Computed properties of InGe2Te3 (Immm)

The starting structure is a calculated one from the Alexandria database (agm005641403).

How was it computed?
Our DFT code relaxed the cell in r2SCAN, with our DFT code's soft PAW datasets, plane waves to 500 eV, Gaussian smearing of 0.1 eV. A copy was also relaxed with PBEsol (our DFT code) and the machine-learned potential PET-OMat-S.

Computing times, on virtual CPUs of a shared AMD EPYC server
Method | k-points | One run
r2SCAN (our DFT code) | 8×8×8 | 77 s on 1 CPU
r2SCAN (VASP) | 8×8×8 | not given
PBEsol (our DFT code) | 8×8×8 | 61 s on 1 CPU
r2SCAN+SOC (our DFT code) | 8×8×8 | 76 s on 2 CPUs
rMS-RPBEl (VASP) | 8×8×8 | not given
HSE06 (our DFT code) | 7×7×7 | 33 s on 8 CPUs
HISS+SOC (our DFT code) | 7×7×7 | 2.3 min on 16 CPUs
PET-OMat-S | n/a | under 1 s on 1 CPU
One run is the wall time to compute the 6-atom cell from scratch, at fixed geometry with those k-points, plus any analysis of its bands, orbitals and charges, which differs between methods.

A machine-learned potential finds that this structure, once disturbed, distorts and gains at least 7 meV per atom. The density of states is a broadened average over interpolated bands, and can be 20% or more from the value at the Fermi level itself.

What does the calculation predict?
Property | r2SCAN | PBEsol | PET-OMat-S
Formation energy (eV/atom) | −0.112 | −0.140 | −0.158
Volume per atom (Å³) | 27.89 | 26.90 | 28.47
Bulk modulus (GPa) | n/a | 51 | 49
Density of states at E_F (states/eV per atom) | 0.33 | 0.36 | n/a
Shear modulus (GPa) | n/a | 28 | 24
Debye temperature from elasticity (K) | n/a | 226 | 212
Highest phonon at Γ (cm⁻¹) | n/a | 140 | 130

It has no band gap in r2SCAN, and the states at the Fermi level are mainly Te p and In s. It has none in HSE06 or HISS+SOC either.

What is known of its stability?
At 0 K, PBEsol finds it unstable, with imaginary vibration at the zone centre (down to 29i cm⁻¹).

Where are the atoms?
The crystal is orthorhombic, Immm (No. 71), with a = 4.287 Å, b = 6.011 Å, c = 12.990 Å. Its sites are Ge 4i (0, 0, 0.3327); In 2a (0, 0, 0); Te 2d (0, 1/2, 0), 4j (1/2, 0, 0.1748).